Trigonal Ni9Ga2Ge from first principles

Ni9Ga2Ge was built from Ni3Ge (Pm-3m) by replacing 66.7% of the Ge by Ga in an ordered pattern.

We optimised the atoms and lattice with plane-wave r2SCAN in our DFT code, keeping the symmetry. We then ran PBEsol+SOC (VASP) on the result. For comparison we relaxed it with the hybrid HSE06 (our DFT code) and PBEsol (our DFT code).

Computing times, on virtual CPUs of a shared AMD EPYC server
Method | k-points | One run
r2SCAN (our DFT code) | 7×7×5 | 96 s on 1 CPU
PBEsol (our DFT code) | 7×7×5 | 61 s on 1 CPU
PBEsol+SOC (VASP) | 7×7×5 | not given
mBEEF (VASP) | 7×7×5 | not given
r2SCAN+rVV10 (our DFT code) | 7×7×5 | 71 s on 1 CPU
HSE06 (our DFT code) | 7×7×5 | 71 s on 16 CPUs
HISS (our DFT code) | 7×7×5 | 70 s on 16 CPUs
PBEsol+DMFT (w2dynamics) | 10×10×6 | not given
One run is the wall time to compute the 12-atom cell from scratch, at fixed geometry with those k-points, plus any analysis of its bands, orbitals and charges, which differs between methods. DMFT's k-points and times are for primitive cells, which can have fewer atoms, and one run covers its bands and all the iterations of its loop.

r2SCAN tends to overstate a metal's moments. HSE06 tends to make a metal's bands too wide and its moments too large, so a GGA is often nearer to measurement. The density of states is a broadened average over interpolated bands, and can be 20% or more from the value at the Fermi level itself. The spins were started parallel, and another order may lie lower.

data_Ni9Ga2Ge
_symmetry_space_group_name_H-M 'P-3m1'
_symmetry_Int_Tables_number 164
_cell_length_a 5.003
_cell_length_b 5.003
_cell_length_c 6.125
_cell_angle_alpha 90
_cell_angle_beta 90
_cell_angle_gamma 120
loop_
_atom_site_label
_atom_site_fract_x
_atom_site_fract_y
_atom_site_fract_z
Ni1 0.1664 0.3328 0.3325
Ni2 0 0.5 0
Ga1 0.6667 0.3333 0.3361
Ge1 0 0 0

At 0 K, r2SCAN finds no imaginary vibration at the zone centre.

Property | Method and value
Formation energy (eV/atom) | r2SCAN gives −0.267, PBEsol gives −0.325
Spin moment per atom (μB) | r2SCAN gives 0.19, HSE06 gives 0.34, PBEsol gives 0.15, PBEsol+SOC gives 0.14
Volume per atom (Å³) | r2SCAN gives 11.06, PBEsol gives 10.98
Bulk modulus (GPa) | PBEsol gives 211
Density of states within 0.4 eV of E_F (states/eV per atom) | r2SCAN gives 0.62, HSE06 gives 0.22, PBEsol gives 0.95, PBEsol+SOC gives 0.99
Shear modulus (GPa) | PBEsol gives 89
Debye temperature from elasticity (K) | PBEsol gives 463

It has no band gap in r2SCAN, and the states at the Fermi level are mainly Ni d. It has none in HSE06 or HISS either. Dynamical mean-field theory (PBEsol+DMFT in w2dynamics; U = 8.5 eV and J = 0.93 eV on Ni d) describes the paramagnet at 600 K. Such results depend on U and J. The paramagnet is a Fermi liquid. It has a mass enhancement of 1.7 and no large unscreened d moment.